Relaxed structures: ZrPt5Cu2

In ZrPt5Cu2, every Cu atom was replaced by Co or Ag. Each began in the structure of ZrPt5Cu2, and the atoms and the lattice relaxed within its symmetry.

ZrPt5Cu2 (I4/mmm), relaxed in PBEsol (our DFT code):
{"group": "I4/mmm", "cell": {"a": 4.008, "c": 14.553}, "sites": [["Cu", "4e", 0, 0, 0.2509], ["Pt", "2b", 0, 0, 0.5], ["Pt", "8g", 0, 0.5, 0.1345], ["Zr", "2a", 0, 0, 0]]}

ZrPt5Cu2 (I4/mmm), relaxed in OFR2 (VASP):
{"group": "I4/mmm", "cell": {"a": 4.017, "c": 14.562}, "sites": [["Cu", "4e", 0, 0, 0.2511], ["Pt", "2b", 0, 0, 0.5], ["Pt", "8g", 0, 0.5, 0.1346], ["Zr", "2a", 0, 0, 0]]}

ZrPt5Cu2 (I4/mmm), relaxed in HSE06 (our DFT code):
{"group": "I4/mmm", "cell": {"a": 4.056, "c": 14.458}, "sites": [["Cu", "4e", 0, 0, 0.2508], ["Pt", "2b", 0, 0, 0.5], ["Pt", "8g", 0, 0.5, 0.1337], ["Zr", "2a", 0, 0, 0]]}

ZrPt5Cu2 (I4/mmm), relaxed in LDA (SIESTA):
{"group": "I4/mmm", "cell": {"a": 4.001, "c": 14.28}, "sites": [["Cu", "4e", 0, 0, 0.251], ["Pt", "2b", 0, 0, 0.5], ["Pt", "8g", 0, 0.5, 0.1352], ["Zr", "2a", 0, 0, 0]]}

ZrPt5Co2 (I4/mmm), spin-polarized, relaxed in PBEsol (our DFT code):
{"group": "I4/mmm", "cell": {"a": 3.912, "c": 15.171}, "sites": [["Co", "4e", 0, 0, 0.2529], ["Pt", "2b", 0, 0, 0.5], ["Pt", "8g", 0, 0.5, 0.1349], ["Zr", "2a", 0, 0, 0]]}

ZrPt5Ag2 (I4/mmm), relaxed in OFR2 (VASP):
{"group": "I4/mmm", "cell": {"a": 4.019, "c": 15.857}, "sites": [["Ag", "4e", 0, 0, 0.2518], ["Pt", "2b", 0, 0, 0.5], ["Pt", "8g", 0, 0.5, 0.1223], ["Zr", "2a", 0, 0, 0]]}

ZrPt5Ag2 (I4/mmm), relaxed in HSE06 (our DFT code):
{"group": "I4/mmm", "cell": {"a": 4.043, "c": 15.896}, "sites": [["Ag", "4e", 0, 0, 0.2517], ["Pt", "2b", 0, 0, 0.5], ["Pt", "8g", 0, 0.5, 0.1211], ["Zr", "2a", 0, 0, 0]]}

ZrPt5Ag2 (I4/mmm), relaxed in LDA (SIESTA):
{"group": "I4/mmm", "cell": {"a": 3.989, "c": 15.632}, "sites": [["Ag", "4e", 0, 0, 0.2514], ["Pt", "2b", 0, 0, 0.5], ["Pt", "8g", 0, 0.5, 0.1228], ["Zr", "2a", 0, 0, 0]]}

ZrPt5Ag2 (I4/mmm), held on the lattice of ZrPt5Cu2, relaxed in r2SCAN (our DFT code):
{"group": "I4/mmm", "cell": {"a": 4.038, "c": 14.589}, "sites": [["Ag", "4e", 0, 0, 0.2509], ["Pt", "2b", 0, 0, 0.5], ["Pt", "8g", 0, 0.5, 0.1246], ["Zr", "2a", 0, 0, 0]]}

ZrPt5Ag2 (I4/mmm), held on the lattice of ZrPt5Cu2, relaxed in PBEsol (our DFT code):
{"group": "I4/mmm", "cell": {"a": 4.008, "c": 14.552}, "sites": [["Ag", "4e", 0, 0, 0.2508], ["Pt", "2b", 0, 0, 0.5], ["Pt", "8g", 0, 0.5, 0.1248], ["Zr", "2a", 0, 0, 0]]}
